Computed properties of Ti2CSb (R-3m)

The starting structure is a calculated one from the Alexandria database (agm003614524).

Our DFT code relaxed the cell in r2SCAN, with our DFT code's soft PAW datasets, plane waves to 500 eV, Gaussian smearing of 0.1 eV. A copy was also relaxed with PBEsol (our DFT code).

Computing times, on virtual CPUs of a shared Intel Xeon server
Method | k-points | One run
r2SCAN (our DFT code) | 13×13×13 | 94 s on 1 CPU
PBEsol (our DFT code) | 13×13×13 | 63 s on 1 CPU
LAK (VASP) | 13×13×13 | not given
MS1 (VASP) | 13×13×13 | not given
HSE06 (our DFT code) | 11×11×11 | 49 s on 8 CPUs
PBEsol+DMFT (w2dynamics) | 14×14×14 | not given
One run is the wall time to compute the 4-atom cell from scratch, at fixed geometry with those k-points, plus any analysis of its bands, orbitals and charges, which differs between methods. DMFT's k-points and times are for primitive cells, which can have fewer atoms, and one run covers its bands and all the iterations of its loop.

The formation energy's elemental references include diamond-cubic C. The plasma energy is the unscreened one, from the bands' slopes on the Fermi surface, which was sampled on a fine grid of its own, and not on the k-mesh. It is not the plasmon's energy, which is shifted by transitions between bands. Among metals that have been measured, Drude fits to optical data mostly come within 10% of such values for simple and noble metals. They are up to about 40% lower for transition metals and their compounds, and lower still for strongly correlated ones. The mean over directions is a root mean square, and can be far from the value in any one direction: here the values in the basal plane and along c differ by a factor of up to 1.7. The resistivity is only the part that phonons cause in a perfect, ordered crystal, by the Boltzmann equation with harmonic phonons and no thermal expansion. In tests, half of 74 compounds measured 1.1 to 2 times r2SCAN's value, or 1.2 to 2.1 times PBEsol's, in part from their defects. A quarter measured more, carbides often several times as much, and a few about a third less than was computed. With a mean free path under about 3 nm a real metal's resistivity begins to saturate. That is left out, and may be why PBEsol puts titanium's and vanadium's about 25% high. Vanadium's is 60% high in r2SCAN, which makes its coupling too strong. The mean over directions is the inverse of the mean conductivity, and is near a polycrystal's value.

The crystal is trigonal (R-3m). Its primitive cell in JSON:
{"lattice_angstrom": [[1.6164, 2.7997, 0.0], [-1.6164, 2.7997, 0.0], [0.0, -1.8665, 6.7126]], "species": ["C", "Ti", "Ti", "Sb"], "fractional": [[0.0, 0.0, 0.0], [0.2806, 0.2806, 0.8418], [0.7194, 0.7194, 0.1582], [0.5, 0.5, 0.5]]}

Formation energy (eV/atom): r2SCAN gives −0.762, PBEsol gives −0.739
Volume per atom (Å³): r2SCAN gives 15.19, PBEsol gives 14.80
Resistivity from phonons at 300 K (mean over directions), in μΩ cm: r2SCAN gives 33.1, PBEsol gives 26.2
Drude plasma energy (mean over directions), in eV: r2SCAN gives 5.44, PBEsol gives 5.47

It has no band gap in r2SCAN, and the states at the Fermi level are mainly Ti d. It has none in HSE06 either. Dynamical mean-field theory (PBEsol+DMFT in w2dynamics; U = 3.7 eV and J = 0.57 eV on Ti d; a static U of 2 eV on Sb p) describes the paramagnet at 600 K. Such results depend on U and J, and some true Mott insulators stay metals. The paramagnet is a Fermi liquid. It has a mass enhancement of 1.1 and no large unscreened d moment.

At 0 K, r2SCAN finds no imaginary vibration in a supercell of 500 atoms.